Relaxed structures: Sn7Si9

One point defect at a time was put into Sn7Si9: Sn-on-Si antisite (site 2 of 9); Si vacancy (site 4 of 9); Sn vacancy (site 5 of 7). The perfect cell has 48 atoms. Its lattice was held, and the atoms relaxed.

Sn7Si9 (Cm), relaxed in r2SCAN:
{"group": "Cm", "cell": {"a": 7.27, "b": 4.197, "c": 27.634, "beta": 95.03}, "sites": [["Si", "2a", 0.0603, 0, 0.1806], ["Si", "2a", 0.1526, 0, 0.4575], ["Si", "2a", 0.156, 0.5, 0.9682], ["Si", "2a", 0.1845, 0.5, 0.0536], ["Si", "2a", 0.2829, 0.5, 0.3486], ["Si", "2a", 0.3114, 0.5, 0.434], ["Si", "2a", 0.3149, 0, 0.9447], ["Si", "2a", 0.4106, 0.5, 0.732], ["Si", "2a", 0.4389, 0.5, 0.8171], ["Sn", "2a", 0.0287, 0, 0.0861], ["Sn", "2a", 0.0325, 0.5, 0.5974], ["Sn", "2a", 0.0664, 0.5, 0.6996], ["Sn", "2a", 0.184, 0, 0.5517], ["Sn", "2a", 0.2832, 0, 0.8499], ["Sn", "2a", 0.4044, 0, 0.213], ["Sn", "2a", 0.4387, 0, 0.316]]}

A neutral Sn-on-Si antisite (site 2 of 9) in Sn7Si9 (Cm), 48-atom cell, relaxed in r2SCAN:
48
Lattice="-6.2957 3.6348 0 6.2957 3.6348 0 -2.0986 -1.2116 -27.5274" pbc="T T T"
Si -0.018 0.011 -26.103
Si -2.08 3.646 -26.103
Si 2.099 3.613 -26.103
Sn -4.197 2.423 -25.319
Sn 0 2.423 -25.173
Sn 4.197 2.423 -25.173
Sn -4.198 2.423 -22.551
Si -0.001 2.423 -22.564
Si 4.197 2.423 -22.564
Sn -1.97 1.137 -21.591
Sn 2.098 1.36 -21.591
Sn -0.129 4.772 -21.591
Sn -2.082 1.202 -18.776
Sn 2.098 1.23 -18.776
Sn -0.017 4.837 -18.776
Si -6.286 3.629 -17.887
Si -2.109 3.629 -17.888
Si 2.098 3.646 -17.887
Si -6.288 3.63 -15.542
Si -2.107 3.63 -15.543
Si 2.098 3.644 -15.542
Si -4.197 2.423 -14.892
Si -0.001 2.423 -14.913
Si 4.197 2.423 -14.913
Sn -4.197 2.423 -12.31
Sn -0.002 2.423 -12.327
Sn -2.099 6.057 -12.327
Sn -2.095 1.208 -11.074
Sn 2.097 1.216 -11.074
Sn -0.003 4.845 -11.074
Sn -2.096 1.21 -8.273
Sn 2.098 1.214 -8.273
Sn 0.002 4.847 -8.273
Si -6.294 3.635 -7.386
Si -2.098 3.635 -7.396
Si 2.099 3.636 -7.386
Si -2.098 3.635 -5.063
Si 0.001 0 -5.05
Si 2.099 3.636 -5.05
Sn -4.192 2.426 -4.159
Sn -0.004 2.426 -4.16
Sn -2.098 6.053 -4.16
Si -4.191 2.427 -1.559
Si -0.005 2.427 -1.56
Si -2.098 6.052 -1.56
Si -2.098 1.196 -0.92
Si 2.085 1.22 -0.92
Si 0.014 4.855 -0.921

A neutral Sn-on-Si antisite (site 2 of 9) in Sn7Si9 (Cm), 48-atom cell, relaxed in PBEsol:
48
Lattice="-6.2702 3.6201 0 6.2702 3.6201 0 -2.0901 -1.2067 -27.4458" pbc="T T T"
Si -0.02 0.012 -26.028
Si -2.07 3.632 -26.029
Si 2.09 3.597 -26.028
Sn -4.18 2.413 -25.248
Sn 0 2.414 -25.098
Sn 4.18 2.413 -25.098
Sn -4.181 2.413 -22.487
Si -0.001 2.413 -22.5
Si 4.18 2.413 -22.5
Sn -1.961 1.131 -21.524
Sn 2.089 1.356 -21.524
Sn -0.13 4.751 -21.524
Sn -2.074 1.197 -18.722
Sn 2.09 1.225 -18.722
Sn -0.017 4.817 -18.721
Si -6.26 3.614 -17.833
Si -2.101 3.614 -17.834
Si 2.089 3.632 -17.833
Si -6.262 3.615 -15.492
Si -2.099 3.615 -15.493
Si 2.09 3.629 -15.492
Si -4.18 2.413 -14.856
Si -0.001 2.413 -14.881
Si 4.179 2.413 -14.881
Sn -4.179 2.414 -12.281
Sn -0.003 2.414 -12.301
Sn -2.091 6.031 -12.301
Sn -2.086 1.201 -11.038
Sn 2.087 1.213 -11.038
Sn -0.004 4.825 -11.038
Sn -2.087 1.204 -8.248
Sn 2.089 1.211 -8.248
Sn 0.002 4.828 -8.248
Si -6.268 3.62 -7.36
Si -2.09 3.62 -7.374
Si 2.091 3.622 -7.36
Si 0.001 0 -5.028
Si -2.09 3.62 -5.045
Si 2.091 3.621 -5.028
Sn -4.174 2.417 -4.139
Sn -0.005 2.417 -4.141
Sn -2.089 6.028 -4.141
Si -4.172 2.418 -1.546
Si -0.007 2.418 -1.547
Si -2.09 6.026 -1.547
Si -2.089 1.191 -0.924
Si 2.076 1.215 -0.924
Si 0.014 4.835 -0.924
